Computed properties of Pb2GeSn (R3m)

Pb2GeSn was built from Si2GeSn (R3m; itself made from Si by substitution) by replacing Si by Pb.

Method
PBEsol: plane-wave DFT (GPAW), gave the structure
PBE: plane-wave DFT (VASP), relaxed for itself

Computing times, on virtual CPUs of a shared server
Method | k-points | One run
PBEsol (GPAW) | 10×10×10 | 3.2 min on 8 CPUs
PBE (VASP) | 10×10×10 | not given
r2SCAN (VASP) | 10×10×10 | not given
One run is the wall time to compute the 4-atom cell from scratch, at fixed geometry with those k-points, plus any analysis of its bands, orbitals and charges, which differs between methods.

A machine-learned potential finds that this structure, once disturbed, distorts and gains at least 58 meV per atom. The density of states is a broadened average over interpolated bands, and can be 20% or more from the value at the Fermi level itself. The Fermi velocity is from interpolated bands, which at times puts it 10 to 20% too low.

Properties
Formation energy (eV/atom): PBEsol gives 0.231, PBE gives 0.213
Volume per atom (Å³): PBEsol gives 34.35, PBE gives 36.64
Density of states at E_F (states/eV per atom): PBEsol gives 0.23, PBE gives 0.27
Mean Fermi velocity (10⁵ m/s): PBEsol gives 6.6, PBE gives 6.0

It has no band gap in PBEsol. The machine-learned potential SevenNet-0 has no result, as it relaxes the crystal to another structure.

Stability
At 0 K, local-orbital PBE in the program SIESTA finds no imaginary vibration at the zone centre. In PBEsol it is unstable against its elements.

Structure
data_Pb2GeSn
_symmetry_space_group_name_H-M 'R3m'
_symmetry_Int_Tables_number 160
_cell_length_a 4.542
_cell_length_b 4.542
_cell_length_c 23.073
_cell_angle_alpha 90
_cell_angle_beta 90
_cell_angle_gamma 120
loop_
_atom_site_label
_atom_site_fract_x
_atom_site_fract_y
_atom_site_fract_z
Pb1 0 0 0.7452
Pb2 0 0 0.1336
Ge1 0 0 0.2519
Sn1 0 0 0.6192